Relaxed structures: Sc4InAl2N7

The amount of Zn in Sc4InAl2N7 was varied, by putting it in place of one Al atom in cells of 42 and 28 atoms. In each cell the atoms and the lattice relaxed.

Sc4InAl2N7 (R-3m), relaxed in r2SCAN0:
{"group": "R-3m", "cell": {"a": 3.104, "c": 52.997}, "sites": [["Al", "6c", 0, 0, 0.145], ["In", "3a", 0, 0, 0], ["N", "3b", 0, 0, 0.5], ["N", "6c", 0, 0, 0.0747], ["N", "6c", 0, 0, 0.2094], ["N", "6c", 0, 0, 0.3593], ["Sc", "6c", 0, 0, 0.2834], ["Sc", "6c", 0, 0, 0.4327]]}

Sc4InAl2N7 (R-3m), relaxed in HSE06:
{"group": "R-3m", "cell": {"a": 3.112, "c": 53.081}, "sites": [["Al", "6c", 0, 0, 0.145], ["In", "3a", 0, 0, 0], ["N", "3b", 0, 0, 0.5], ["N", "6c", 0, 0, 0.0747], ["N", "6c", 0, 0, 0.2095], ["N", "6c", 0, 0, 0.3595], ["Sc", "6c", 0, 0, 0.2833], ["Sc", "6c", 0, 0, 0.4327]]}

Zn substituting for Al in Sc4InAl2N7 (R-3m), 16.7% Zn, relaxed in r2SCAN:
42
Lattice="-4.7065 -2.7173 0.0008 4.7065 -2.7173 -0.0004 1.5666 0.9045 17.6917" pbc="T T T"
In -4.706 -2.717 0.002
In -1.569 -2.717 0.002
In 1.569 -2.717 0.001
N -0.001 -3.623 1.391
N -1.569 -0.906 1.391
N 1.569 -0.906 1.39
Sc -3.138 -1.812 2.667
Sc -0.001 -1.812 2.662
Sc 3.137 -1.812 2.661
N -1.571 -2.717 3.962
N 1.568 -2.72 3.961
N 0.001 0.001 3.961
Sc -0.006 -3.621 5.287
Sc -1.564 -0.903 5.287
Sc 1.568 -0.913 5.286
N -0.001 -1.812 6.532
N 3.136 -1.812 6.531
N -3.139 -1.812 6.606
Al -1.589 -2.708 7.722
Al 1.566 -2.74 7.722
Al 0.017 0.01 7.722
N -0.097 -3.568 8.79
N 1.568 -1.018 8.79
N -1.473 -0.85 8.791
Al -0.002 -1.812 9.978
Al 3.136 -1.813 9.977
Zn -3.139 -1.813 10.062
N -1.5 -2.758 11.153
N 1.568 -2.638 11.152
N -0.07 -0.041 11.153
Sc 0.008 -3.63 12.396
Sc -1.58 -0.912 12.396
Sc 1.567 -0.896 12.395
N -3.139 -1.812 13.734
N -0.001 -1.812 13.744
N 3.137 -1.812 13.744
Sc -1.567 -2.72 15.026
Sc 1.567 -2.714 15.025
Sc -0.005 -0.003 15.025
N 0 -3.624 16.308
N -1.571 -0.907 16.308
N 1.568 -0.906 16.308

Zn substituting for Al in Sc4InAl2N7 (R-3m), 16.7% Zn, relaxed in PBEsol:
42
Lattice="-4.6894 -2.7074 0.0008 4.6895 -2.7075 -0.0004 1.5608 0.9011 17.595" pbc="T T T"
In -1.563 -2.707 0.001
In 1.563 -2.708 0.001
In 0 0 0
N -0.001 -3.61 1.392
N -1.563 -0.903 1.392
N 1.563 -0.903 1.392
Sc -0.001 -1.805 2.648
Sc 3.126 -1.806 2.648
Sc -3.127 -1.805 2.654
N -1.566 -2.707 3.938
N 1.562 -2.71 3.937
N 0.001 0.001 3.937
Sc -0.006 -3.607 5.254
Sc -1.559 -0.9 5.254
Sc 1.562 -0.909 5.253
N -0.001 -1.806 6.487
N 3.125 -1.806 6.487
N -3.128 -1.806 6.555
Al -1.587 -2.696 7.675
Al 1.561 -2.734 7.674
Al 0.02 0.012 7.674
N -0.092 -3.557 8.744
N 1.563 -1.009 8.743
N -1.472 -0.85 8.744
Al -0.002 -1.806 9.93
Al 3.125 -1.806 9.93
Zn -3.128 -1.806 10.017
N -1.497 -2.747 11.102
N 1.562 -2.63 11.102
N -0.068 -0.04 11.102
Sc 0.009 -3.617 12.332
Sc -1.576 -0.91 12.332
Sc 1.561 -0.891 12.332
N -3.127 -1.806 13.659
N -0.001 -1.806 13.67
N 3.125 -1.806 13.67
Sc -1.561 -2.711 14.942
Sc 1.561 -2.704 14.941
Sc -0.006 -0.003 14.942
N -0.001 -3.611 16.209
N -1.566 -0.904 16.209
N 1.562 -0.902 16.208

Zn substituting for Al in Sc4InAl2N7 (R-3m), 25% Zn, spin-polarized, relaxed in r2SCAN (doubtful: the result may have an error that comes from the set-up or the analysis):
28
Lattice="3.1448 0.0004 -0.0693 -1.5728 -2.7242 0 0.781 -2.2673 -35.8568" pbc="T T T"
In 1.919 -4.745 -35.788
N 1.948 -2.945 -34.371
Sc 0.404 -3.869 -33.089
N 3.578 -2.07 -31.822
Sc 2.034 -2.994 -30.495
N 0.49 -3.919 -29.169
Al 0.516 -2.118 -28.028
N 2.113 -3.04 -26.925
Al 0.568 -3.964 -25.744
N 0.593 -2.162 -24.61
Sc 2.194 -3.086 -23.346
N 0.65 -4.011 -22.025
Sc 0.679 -2.211 -20.682
N 2.278 -3.135 -19.477
In 2.311 -1.338 -18.051
N 0.769 -2.263 -16.659
Sc -0.775 -3.188 -15.337
N 2.397 -1.387 -14.124
Sc 0.855 -2.313 -12.729
N -0.692 -3.237 -11.519
Al 2.483 -1.437 -10.252
N 0.929 -2.356 -9.403
Zn 0.971 -2.381 -7.501
N 0.995 -0.578 -6.411
Sc -0.552 -1.501 -5.178
N 1.05 -2.427 -3.869
Sc 1.078 -0.626 -2.572
N -0.466 -1.551 -1.261

Zn substituting for Al in Sc4InAl2N7 (R-3m), 25% Zn, spin-polarized, relaxed in PBEsol (doubtful: the result may have an error that comes from the set-up or the analysis):
28
Lattice="3.1334 0.0009 -0.0689 -1.5675 -2.715 0 0.7786 -2.2596 -35.651" pbc="T T T"
In 1.913 -4.728 -35.589
N 1.944 -2.936 -34.167
Sc 0.405 -3.857 -32.904
N 3.567 -2.063 -31.643
Sc 2.029 -2.985 -30.329
N 0.49 -3.907 -29.013
Al 0.515 -2.111 -27.876
N 2.106 -3.03 -26.769
Al 0.565 -3.949 -25.59
N 0.589 -2.154 -24.455
Sc 2.184 -3.075 -23.206
N 0.646 -3.996 -21.894
Sc 0.675 -2.203 -20.562
N 2.269 -3.123 -19.369
In 2.3 -1.331 -17.944
N 0.763 -2.254 -16.549
Sc -0.776 -3.176 -15.242
N 2.386 -1.381 -14.039
Sc 0.848 -2.303 -12.653
N -0.692 -3.224 -11.461
Al 2.473 -1.431 -10.182
N 0.928 -2.349 -9.347
Zn 0.97 -2.374 -7.454
N 0.993 -0.577 -6.372
Sc -0.548 -1.498 -5.153
N 1.048 -2.419 -3.851
Sc 1.076 -0.625 -2.567
N -0.462 -1.547 -1.268
